Orthorhombic FePt6 from first principles

This crystal was built from FeNi6 (Immm; itself made from Ni by substitution) by replacing Ni by Pt.

We optimised the atoms and lattice with plane-wave PBEsol in VASP, keeping the symmetry. We then ran r2SCAN (VASP) on the result. For comparison we relaxed it with the machine-learned potential SevenNet-0.

Computing times, on virtual CPUs of a shared Intel Xeon server
Method | k-points | One run
PBEsol (VASP) | 14×14×14 | not given
r2SCAN (VASP) | 14×14×14 | not given
MS-PBEl (VASP) | 14×14×14 | not given
SevenNet-0 | n/a | under 1 s on 1 CPU
PBEsol+DMFT (w2dynamics) | 12×12×12 | 16 min on 8 CPUs
One run is the wall time to compute the 7-atom cell from scratch, at fixed geometry with those k-points, plus any analysis of its bands, orbitals and charges, which differs between methods. DMFT's k-points and times are for primitive cells, which can have fewer atoms, and one run covers its bands and all the iterations of its loop.

The density of states is a broadened average over interpolated bands, and can be 20% or more from the value at the Fermi level itself. The spins were started parallel, and another order may lie lower.

The crystal is orthorhombic (Immm). Its primitive cell in JSON:
{"lattice_angstrom": [[-2.7359, 0.0, 0.0], [0.0, 3.8565, 0.0], [1.368, -1.9282, -9.6939]], "species": ["Fe", "Pt", "Pt", "Pt", "Pt", "Pt", "Pt"], "fractional": [[0.0, 0.0, 0.0], [0.4326, 0.4326, 0.8652], [0.8599, 0.8599, 0.7197], [0.2869, 0.2869, 0.5738], [0.7131, 0.7131, 0.4262], [0.1401, 0.1401, 0.2803], [0.5674, 0.5674, 0.1348]]}

Property | PBEsol | SevenNet-0 | r2SCAN
Formation energy (eV/atom) | −0.085 | −0.012 | n/a
Spin moment per atom (μB) | 0.55 | n/a | 0.67
Volume per atom (Å³) | 14.61 | 14.97 | n/a
Bulk modulus (GPa) | n/a | 222 | n/a
Density of states within 0.4 eV of E_F (states/eV per atom) | 1.19 | n/a | 1.04

It has no band gap in PBEsol, and the states at the Fermi level are mainly Pt d. Dynamical mean-field theory (PBEsol+DMFT in w2dynamics; U = 6.6 eV and J = 0.82 eV on Fe d) describes the paramagnet at 600 K. Such results depend on U and J. The paramagnet is a bad metal, in which d electrons of Fe scatter too strongly to form quasiparticles, so it has no mass enhancement. It has unscreened d moments of up to 2.8 μB.

At 0 K, SevenNet-0 finds no imaginary vibration in a supercell of 56 atoms.